Relaxed structures: Ta2O5

Biaxial strain was applied to Ta2O5 in the (100) plane. Positive strain is tensile. The atoms and the rest of the lattice relaxed, so that the only stress is the imposed one.

Ta2O5 (C2/m), -2% biaxial strain in the (100) plane, relaxed in r2SCAN (our DFT code):
{"group": "C2/m", "cell": {"a": 8.486, "b": 6.629, "c": 5.491, "beta": 129.59}, "sites": [["O", "2b", 0, 0.5, 0], ["O", "4f", 0.25, 0.25, 0.5], ["O", "4i", 0.0862, 0, 0.791], ["Ta", "4i", 0.2198, 0, 0.6278]]}

Ta2O5 (C2/m), -2% biaxial strain in the (100) plane, relaxed in PBEsol (our DFT code):
{"group": "C2/m", "cell": {"a": 8.597, "b": 6.566, "c": 5.711, "beta": 130.86}, "sites": [["O", "2b", 0, 0.5, 0], ["O", "4f", 0.25, 0.25, 0.5], ["O", "4i", 0.0872, 0, 0.7833], ["Ta", "4i", 0.2187, 0, 0.6262]]}

Ta2O5 (C2/m), -2% biaxial strain in the (100) plane, relaxed in r2SCAN+D3(BJ)-ATM+SOC (our DFT code):
{"group": "C2/m", "cell": {"a": 8.363, "b": 6.698, "c": 5.249, "beta": 128.5}, "sites": [["O", "2b", 0, 0.5, 0], ["O", "4f", 0.25, 0.25, 0.5], ["O", "4i", 0.0858, 0, 0.8018], ["Ta", "4i", 0.2193, 0, 0.6265]]}

Ta2O5 (C2/m), -2% biaxial strain in the (100) plane, relaxed in AM05 (SIESTA):
{"group": "C2/m", "cell": {"a": 8.607, "b": 6.562, "c": 5.751, "beta": 131.01}, "sites": [["O", "2b", 0, 0.5, 0], ["O", "4f", 0.25, 0.25, 0.5], ["O", "4i", 0.0872, 0, 0.7818], ["Ta", "4i", 0.2186, 0, 0.626]]}

Ta2O5 (C2/m), -1% biaxial strain in the (100) plane, relaxed in r2SCAN (our DFT code):
{"group": "C2/m", "cell": {"a": 8.465, "b": 6.697, "c": 5.547, "beta": 129.79}, "sites": [["O", "2b", 0, 0.5, 0], ["O", "4f", 0.25, 0.25, 0.5], ["O", "4i", 0.0876, 0, 0.7883], ["Ta", "4i", 0.2199, 0, 0.6243]]}

Ta2O5 (C2/m), -1% biaxial strain in the (100) plane, relaxed in PBEsol (our DFT code):
{"group": "C2/m", "cell": {"a": 8.579, "b": 6.633, "c": 5.769, "beta": 131.09}, "sites": [["O", "2b", 0, 0.5, 0], ["O", "4f", 0.25, 0.25, 0.5], ["O", "4i", 0.0888, 0, 0.7809], ["Ta", "4i", 0.2189, 0, 0.6227]]}

Ta2O5 (C2/m), -1% biaxial strain in the (100) plane, relaxed in r2SCAN+D3(BJ)-ATM+SOC (our DFT code):
{"group": "C2/m", "cell": {"a": 8.337, "b": 6.766, "c": 5.302, "beta": 128.64}, "sites": [["O", "2b", 0, 0.5, 0], ["O", "4f", 0.25, 0.25, 0.5], ["O", "4i", 0.0871, 0, 0.7988], ["Ta", "4i", 0.2195, 0, 0.6229]]}

Ta2O5 (C2/m), -1% biaxial strain in the (100) plane, relaxed in AM05 (SIESTA):
{"group": "C2/m", "cell": {"a": 8.589, "b": 6.629, "c": 5.809, "beta": 131.24}, "sites": [["O", "2b", 0, 0.5, 0], ["O", "4f", 0.25, 0.25, 0.5], ["O", "4i", 0.0888, 0, 0.7795], ["Ta", "4i", 0.2187, 0, 0.6225]]}

Ta2O5 (C2/m), +1% biaxial strain in the (100) plane, relaxed in r2SCAN (our DFT code):
{"group": "C2/m", "cell": {"a": 8.429, "b": 6.832, "c": 5.659, "beta": 130.24}, "sites": [["O", "2b", 0, 0.5, 0], ["O", "4f", 0.25, 0.25, 0.5], ["O", "4i", 0.0905, 0, 0.783], ["Ta", "4i", 0.2204, 0, 0.6178]]}

Ta2O5 (C2/m), +1% biaxial strain in the (100) plane, relaxed in PBEsol (our DFT code):
{"group": "C2/m", "cell": {"a": 8.547, "b": 6.767, "c": 5.885, "beta": 131.6}, "sites": [["O", "2b", 0, 0.5, 0], ["O", "4f", 0.25, 0.25, 0.5], ["O", "4i", 0.0919, 0, 0.7761], ["Ta", "4i", 0.2193, 0, 0.6163]]}

Ta2O5 (C2/m), +1% biaxial strain in the (100) plane, relaxed in r2SCAN+D3(BJ)-ATM+SOC (our DFT code):
{"group": "C2/m", "cell": {"a": 8.29, "b": 6.903, "c": 5.409, "beta": 128.98}, "sites": [["O", "2b", 0, 0.5, 0], ["O", "4f", 0.25, 0.25, 0.5], ["O", "4i", 0.0896, 0, 0.7929], ["Ta", "4i", 0.2201, 0, 0.6164]]}

Ta2O5 (C2/m), +1% biaxial strain in the (100) plane, relaxed in AM05 (SIESTA):
{"group": "C2/m", "cell": {"a": 8.561, "b": 6.763, "c": 5.927, "beta": 131.78}, "sites": [["O", "2b", 0, 0.5, 0], ["O", "4f", 0.25, 0.25, 0.5], ["O", "4i", 0.092, 0, 0.7749], ["Ta", "4i", 0.2191, 0, 0.616]]}

Ta2O5 (C2/m), +2% biaxial strain in the (100) plane, relaxed in r2SCAN (our DFT code):
{"group": "C2/m", "cell": {"a": 8.413, "b": 6.9, "c": 5.715, "beta": 130.49}, "sites": [["O", "2b", 0, 0.5, 0], ["O", "4f", 0.25, 0.25, 0.5], ["O", "4i", 0.0919, 0, 0.7804], ["Ta", "4i", 0.2206, 0, 0.6147]]}

Ta2O5 (C2/m), +2% biaxial strain in the (100) plane, relaxed in PBEsol (our DFT code):
{"group": "C2/m", "cell": {"a": 8.534, "b": 6.834, "c": 5.944, "beta": 131.88}, "sites": [["O", "2b", 0, 0.5, 0], ["O", "4f", 0.25, 0.25, 0.5], ["O", "4i", 0.0934, 0, 0.7737], ["Ta", "4i", 0.2195, 0, 0.6133]]}

Ta2O5 (C2/m), +2% biaxial strain in the (100) plane, relaxed in r2SCAN+D3(BJ)-ATM+SOC (our DFT code):
{"group": "C2/m", "cell": {"a": 8.269, "b": 6.971, "c": 5.462, "beta": 129.18}, "sites": [["O", "2b", 0, 0.5, 0], ["O", "4f", 0.25, 0.25, 0.5], ["O", "4i", 0.0908, 0, 0.79], ["Ta", "4i", 0.2205, 0, 0.6134]]}

Ta2O5 (C2/m), +2% biaxial strain in the (100) plane, relaxed in AM05 (SIESTA):
{"group": "C2/m", "cell": {"a": 8.55, "b": 6.83, "c": 5.985, "beta": 132.08}, "sites": [["O", "2b", 0, 0.5, 0], ["O", "4f", 0.25, 0.25, 0.5], ["O", "4i", 0.0935, 0, 0.7726], ["Ta", "4i", 0.2192, 0, 0.613]]}

Ta2O5 (C2/m), +2% biaxial strain in the (100) plane, other dimensions held, relaxed in r2SCAN (our DFT code):
{"group": "C2/m", "cell": {"a": 8.517, "b": 6.9, "c": 5.715, "beta": 130.56}, "sites": [["O", "2b", 0, 0.5, 0], ["O", "4f", 0.25, 0.25, 0.5], ["O", "4i", 0.092, 0, 0.78], ["Ta", "4i", 0.2205, 0, 0.6164]]}

Ta2O5 (C2/m), +2% biaxial strain in the (100) plane, other dimensions held, relaxed in PBEsol (our DFT code):
{"group": "C2/m", "cell": {"a": 8.637, "b": 6.834, "c": 5.943, "beta": 131.9}, "sites": [["O", "2b", 0, 0.5, 0], ["O", "4f", 0.25, 0.25, 0.5], ["O", "4i", 0.0932, 0, 0.773], ["Ta", "4i", 0.2194, 0, 0.6149]]}

Ta2O5 (C2/m), +2% biaxial strain in the (100) plane, other dimensions held, relaxed in r2SCAN+D3(BJ)-ATM+SOC (our DFT code):
{"group": "C2/m", "cell": {"a": 8.378, "b": 6.971, "c": 5.462, "beta": 129.35}, "sites": [["O", "2b", 0, 0.5, 0], ["O", "4f", 0.25, 0.25, 0.5], ["O", "4i", 0.0914, 0, 0.79], ["Ta", "4i", 0.2202, 0, 0.6148]]}

Ta2O5 (C2/m), +2% biaxial strain in the (100) plane, other dimensions held, relaxed in AM05 (SIESTA):
{"group": "C2/m", "cell": {"a": 8.651, "b": 6.83, "c": 5.985, "beta": 132.07}, "sites": [["O", "2b", 0, 0.5, 0], ["O", "4f", 0.25, 0.25, 0.5], ["O", "4i", 0.0932, 0, 0.7719], ["Ta", "4i", 0.2192, 0, 0.6147]]}
